Relaxed structures: Ga2O3

Hydrostatic pressure was applied to Ga2O3. The atoms and the lattice relaxed at each pressure.

Ga2O3 (C2/m), at 5 GPa, relaxed in r2SCAN (VASP):
{"group": "C2/m", "cell": {"a": 12.128, "b": 3.025, "c": 5.789, "beta": 103.81}, "sites": [["Ga", "4i", 0.0921, 0, 0.2967], ["Ga", "4i", 0.159, 0.5, 0.8147], ["O", "4i", 0.0039, 0.5, 0.2464], ["O", "4i", 0.1679, 0, 0.6102], ["O", "4i", 0.1723, 0, 0.0605]]}

Ga2O3 (C2/m), at 5 GPa, relaxed in PBEsol (VASP):
{"group": "C2/m", "cell": {"a": 12.118, "b": 3.026, "c": 5.774, "beta": 103.75}, "sites": [["Ga", "4i", 0.0917, 0, 0.2964], ["Ga", "4i", 0.1591, 0.5, 0.8138], ["O", "4i", 0.0038, 0.5, 0.2465], ["O", "4i", 0.1688, 0, 0.6096], ["O", "4i", 0.1722, 0, 0.0601]]}

Ga2O3 (C2/m), at 10 GPa, relaxed in r2SCAN (VASP):
{"group": "C2/m", "cell": {"a": 11.988, "b": 3.004, "c": 5.755, "beta": 103.85}, "sites": [["Ga", "4i", 0.093, 0, 0.2976], ["Ga", "4i", 0.1595, 0.5, 0.814], ["O", "4i", 0.0039, 0.5, 0.2488], ["O", "4i", 0.1712, 0, 0.6103], ["O", "4i", 0.1712, 0, 0.0578]]}

Ga2O3 (C2/m), at 10 GPa, relaxed in PBEsol (VASP):
{"group": "C2/m", "cell": {"a": 11.945, "b": 3.006, "c": 5.747, "beta": 103.85}, "sites": [["Ga", "4i", 0.0936, 0, 0.2988], ["Ga", "4i", 0.1592, 0.5, 0.8138], ["O", "4i", 0.0045, 0.5, 0.25], ["O", "4i", 0.1708, 0, 0.0571], ["O", "4i", 0.1727, 0, 0.6111]]}

Ga2O3 (C2/m), at 15 GPa, relaxed in r2SCAN (VASP):
{"group": "C2/m", "cell": {"a": 11.818, "b": 2.987, "c": 5.741, "beta": 104.03}, "sites": [["Ga", "4i", 0.0955, 0, 0.3002], ["Ga", "4i", 0.1594, 0.5, 0.8144], ["O", "4i", 0.0051, 0.5, 0.2528], ["O", "4i", 0.1698, 0, 0.0548], ["O", "4i", 0.175, 0, 0.6125]]}

Ga2O3 (C2/m), at 15 GPa, relaxed in PBEsol (VASP):
{"group": "C2/m", "cell": {"a": 11.706, "b": 2.989, "c": 5.754, "beta": 104.22}, "sites": [["Ga", "4i", 0.098, 0, 0.3033], ["Ga", "4i", 0.1585, 0.5, 0.8149], ["O", "4i", 0.007, 0.5, 0.2568], ["O", "4i", 0.1685, 0, 0.0525], ["O", "4i", 0.1783, 0, 0.6156]]}
